Relaxed structures: Fe5Si3

In Fe5Si3, one Si atom in 12 was replaced by Li or Co. All runs used one cell of 32 atoms, in which the atoms and the lattice relaxed.

Li substituting for Si in Fe5Si3 (P63/mcm), 1 in 12, spin-polarized, relaxed in r2SCAN:
{"group": "Amm2", "cell": {"a": 9.307, "b": 11.659, "c": 6.749}, "sites": [["Fe", "2a", 0, 0, 0.2151], ["Fe", "2b", 0.5, 0, 0.2385], ["Fe", "4c", 0.248, 0, 0.763], ["Fe", "4d", 0, 0.109, 0.8892], ["Fe", "4e", 0.5, 0.1175, 0.879], ["Fe", "8f", 0.1267, 0.171, 0.4988], ["Fe", "8f", 0.2477, 0.1186, 0.1224], ["Fe", "8f", 0.3756, 0.1677, 0.4991], ["Li", "2a", 0, 0, 0.5856], ["Si", "2b", 0.5, 0, 0.6002], ["Si", "4c", 0.2463, 0, 0.4027], ["Si", "4d", 0, 0.2045, 0.2061], ["Si", "4e", 0.5, 0.197, 0.1973], ["Si", "8f", 0.2521, 0.1964, 0.8013]]}

Li substituting for Si in Fe5Si3 (P63/mcm), 1 in 12, spin-polarized, relaxed in PBEsol:
{"group": "Amm2", "cell": {"a": 9.235, "b": 11.433, "c": 6.629}, "sites": [["Fe", "2a", 0, 0, 0.2309], ["Fe", "2b", 0.5, 0, 0.2384], ["Fe", "4c", 0.2519, 0, 0.7656], ["Fe", "4d", 0, 0.1098, 0.8851], ["Fe", "4e", 0.5, 0.119, 0.8808], ["Fe", "8f", 0.125, 0.1709, 0.4984], ["Fe", "8f", 0.2515, 0.1182, 0.12], ["Fe", "8f", 0.3747, 0.1665, 0.4994], ["Li", "2a", 0, 0, 0.5906], ["Si", "2b", 0.5, 0, 0.6037], ["Si", "4c", 0.2429, 0, 0.3997], ["Si", "4d", 0, 0.1993, 0.201], ["Si", "4e", 0.5, 0.198, 0.1978], ["Si", "8f", 0.2503, 0.1969, 0.8012]]}

Li substituting for Si in Fe5Si3 (P63/mcm), 1 in 12, spin-polarized, relaxed in HSE06:
{"group": "Amm2", "cell": {"a": 9.425, "b": 11.861, "c": 6.816}, "sites": [["Fe", "2a", 0, 0, 0.232], ["Fe", "2b", 0.5, 0, 0.2266], ["Fe", "4c", 0.2529, 0, 0.7649], ["Fe", "4d", 0, 0.1185, 0.8771], ["Fe", "4e", 0.5, 0.1082, 0.8914], ["Fe", "8f", 0.1244, 0.1669, 0.4973], ["Fe", "8f", 0.2555, 0.1187, 0.1205], ["Fe", "8f", 0.3729, 0.1694, 0.4997], ["Li", "2b", 0.5, 0, 0.5897], ["Si", "2a", 0, 0, 0.6005], ["Si", "4c", 0.2532, 0, 0.4016], ["Si", "4d", 0, 0.1973, 0.1949], ["Si", "4e", 0.5, 0.206, 0.2068], ["Si", "8f", 0.2484, 0.1964, 0.8019]]}

Co substituting for Si in Fe5Si3 (P63/mcm), 1 in 12, spin-polarized, relaxed in r2SCAN (doubtful: the cells may differ in a second way, such as a distortion that only some of them made, so their differences needn't come from the stated change):
{"group": "Amm2", "cell": {"a": 9.314, "b": 11.793, "c": 6.677}, "sites": [["Co", "2b", 0.5, 0, 0.6039], ["Fe", "2a", 0, 0, 0.1997], ["Fe", "2b", 0.5, 0, 0.2179], ["Fe", "4c", 0.2478, 0, 0.7705], ["Fe", "4d", 0, 0.1202, 0.884], ["Fe", "4e", 0.5, 0.1163, 0.8882], ["Fe", "8f", 0.1248, 0.1637, 0.4961], ["Fe", "8f", 0.2518, 0.1213, 0.1215], ["Fe", "8f", 0.374, 0.1682, 0.5012], ["Si", "2a", 0, 0, 0.6014], ["Si", "4c", 0.2581, 0, 0.4006], ["Si", "4d", 0, 0.2042, 0.1972], ["Si", "4e", 0.5, 0.2031, 0.2043], ["Si", "8f", 0.2475, 0.1982, 0.803]]}

Co substituting for Si in Fe5Si3 (P63/mcm), 1 in 12, spin-polarized, relaxed in PBEsol:
{"group": "Amm2", "cell": {"a": 9.233, "b": 11.51, "c": 6.618}, "sites": [["Co", "2b", 0.5, 0, 0.5922], ["Fe", "2a", 0, 0, 0.2376], ["Fe", "2b", 0.5, 0, 0.2286], ["Fe", "4c", 0.2506, 0, 0.7662], ["Fe", "4d", 0, 0.1195, 0.8795], ["Fe", "4e", 0.5, 0.1158, 0.8792], ["Fe", "8f", 0.1253, 0.1657, 0.5003], ["Fe", "8f", 0.2488, 0.1193, 0.1211], ["Fe", "8f", 0.3748, 0.1707, 0.4998], ["Si", "2a", 0, 0, 0.6038], ["Si", "4c", 0.2574, 0, 0.4], ["Si", "4d", 0, 0.1976, 0.1975], ["Si", "4e", 0.5, 0.1981, 0.1984], ["Si", "8f", 0.2473, 0.1974, 0.8029]]}

Co substituting for Si in Fe5Si3 (P63/mcm), 1 in 12, spin-polarized, relaxed in HSE06 (doubtful: the cells may differ in a second way, such as a distortion that only some of them made, so their differences needn't come from the stated change):
{"group": "Amm2", "cell": {"a": 9.419, "b": 11.995, "c": 6.776}, "sites": [["Co", "2b", 0.5, 0, 0.6096], ["Fe", "2a", 0, 0, 0.202], ["Fe", "2b", 0.5, 0, 0.2159], ["Fe", "4c", 0.2493, 0, 0.7645], ["Fe", "4d", 0, 0.1181, 0.8834], ["Fe", "4e", 0.5, 0.1129, 0.8908], ["Fe", "8f", 0.1249, 0.1642, 0.4945], ["Fe", "8f", 0.2529, 0.1205, 0.1232], ["Fe", "8f", 0.3736, 0.1672, 0.5012], ["Si", "2a", 0, 0, 0.5998], ["Si", "4c", 0.2588, 0, 0.4019], ["Si", "4d", 0, 0.2036, 0.1955], ["Si", "4e", 0.5, 0.2049, 0.2052], ["Si", "8f", 0.249, 0.1968, 0.8036]]}
